Relaxed structures: CeCoGeH

Superlattices of CeCoGeH and CeCoSiH were built with (100) interfaces. Each has n planes of Ge and then n of Si, and n was varied. Each stands free: its atoms and lattice relaxed, so the two kinds of layer share one in-plane lattice. The two pure crystals are given unstrained, in the same structure.

CeCoGeH (P4/nmm), relaxed in PBEsol (GPAW):
{"group": "P4/nmm", "origin": 2, "cell": {"a": 3.969, "c": 7.184}, "sites": [["Ce", "2c", 0.25, 0.25, 0.6753], ["Co", "2a", 0.25, 0.75, 0], ["Ge", "2c", 0.25, 0.25, 0.1777], ["H", "2b", 0.25, 0.75, 0.5]]}

CeCoGeH (P4/nmm), relaxed in SOGGA11 (VASP):
{"group": "P4/nmm", "origin": 2, "cell": {"a": 4.01, "c": 7.28}, "sites": [["Ce", "2c", 0.25, 0.25, 0.6689], ["Co", "2a", 0.25, 0.75, 0], ["Ge", "2c", 0.25, 0.25, 0.1809], ["H", "2b", 0.25, 0.75, 0.5]]}

Ce2Co2SiGeH2 (P4mm), 1 + 1 superlattice, relaxed in PBEsol (GPAW):
{"group": "P4mm", "cell": {"a": 3.926, "c": 7.247}, "sites": [["Ce", "1a", 0, 0, 0.3266], ["Ce", "1b", 0.5, 0.5, 0.6769], ["Co", "2c", 0, 0.5, 0.9941], ["Ge", "1b", 0.5, 0.5, 0.1747], ["H", "2c", 0, 0.5, 0.5001], ["Si", "1a", 0, 0, 0.8333]]}

Ce2Co2SiGeH2 (P4mm), 1 + 1 superlattice, relaxed in SOGGA11 (VASP):
{"group": "P4mm", "cell": {"a": 3.962, "c": 7.35}, "sites": [["Ce", "1a", 0, 0, 0.3332], ["Ce", "1b", 0.5, 0.5, 0.6738], ["Co", "2c", 0, 0.5, 0.991], ["Ge", "1b", 0.5, 0.5, 0.1771], ["H", "2c", 0, 0.5, 0.5012], ["Si", "1a", 0, 0, 0.8315]]}

CeCoSiH (P4/nmm), relaxed in PBEsol (GPAW):
{"group": "P4/nmm", "origin": 2, "cell": {"a": 3.883, "c": 7.308}, "sites": [["Ce", "2c", 0.25, 0.25, 0.6755], ["Co", "2a", 0.25, 0.75, 0], ["H", "2b", 0.25, 0.75, 0.5], ["Si", "2c", 0.25, 0.25, 0.1637]]}

CeCoSiH (P4/nmm), relaxed in SOGGA11 (VASP):
{"group": "P4/nmm", "origin": 2, "cell": {"a": 3.913, "c": 7.417}, "sites": [["Ce", "2c", 0.25, 0.25, 0.672], ["Co", "2a", 0.25, 0.75, 0], ["H", "2b", 0.25, 0.75, 0.5], ["Si", "2c", 0.25, 0.25, 0.164]]}
